Triclinic Ga2Al2BAs5 from first principles

This crystal was derived from Ga2Al2BAs5 (Cm; itself made from GaAs by substitution) by rearranging the Al and Ga atoms into a pattern of space group P1.

How was it computed?
Structure relaxed by HSE06 in the program VASP. Relaxed separately: r2SCAN (VASP).

Computing times, on virtual CPUs of a shared Intel Xeon server
Method | k-points | One run
HSE06 (VASP) | 2×2×2 | not given
r2SCAN (VASP) | 4×3×3 | not given
TASK (GPAW) | 4×3×3 | 7.1 min on 2 CPUs
One run is the wall time to compute the 20-atom cell from scratch, at fixed geometry with those k-points, plus any analysis of its bands, orbitals and charges, which differs between methods. Semilocal runs correct the energies, forces and stresses of HSE06 (VASP) for a coarse k-mesh, and a single run's time leaves them out.

The HSE06 k-mesh is coarse, which can put its gap about 0.1 eV off.

Where are the atoms?
The crystal is triclinic (P1). Its primitive cell in extended XYZ format, in Å:
20
Lattice="-6.4336 1.9323 -0.0253 0.0008 7.7317 -0.0005 -1.7873 -1.9326 -8.3652" pbc="T T T"
B -2.352 0.001 -5.064
B -2.35 3.866 -5.064
Al -5.231 1.929 -6.654
Al -2.939 5.8 -1.821
Al -1.824 5.805 -8.238
Al -5.892 7.731 -3.418
Ga -5.232 5.802 -6.637
Ga -2.935 1.931 -1.827
Ga -1.821 1.929 -8.23
Ga -5.892 3.865 -3.426
As -5.355 1.931 -2.062
As -5.352 5.8 -2.065
As -2.382 7.729 -0.474
As -2.386 3.868 -0.478
As -7.691 1.929 -6.873
As -7.696 5.803 -6.88
As -4.427 0.009 -5.392
As -4.424 3.857 -5.407
As -1.845 5.801 -4.037
As -1.848 1.932 -4.036

What does the calculation predict?
Band gap (eV): HSE06 gives 1.48, r2SCAN gives 1.04
Formation energy (eV/atom): HSE06 gives −0.370, r2SCAN gives −0.360
Volume per atom (Å³): HSE06 gives 20.79, r2SCAN gives 20.83

In HSE06 the gap is indirect; the valence edge is mainly As p. The machine-learned potential MACE-MPA-0+D3(BJ) disagrees on the formation energy, giving −0.197 eV/atom. PBEsol in the program GPAW disagrees on the formation energy, giving −0.209 eV/atom.

What is known of its stability?
At 0 K, the machine-learned potential MACE-MPA-0+D3(BJ) finds no imaginary vibration in a supercell of 40 atoms.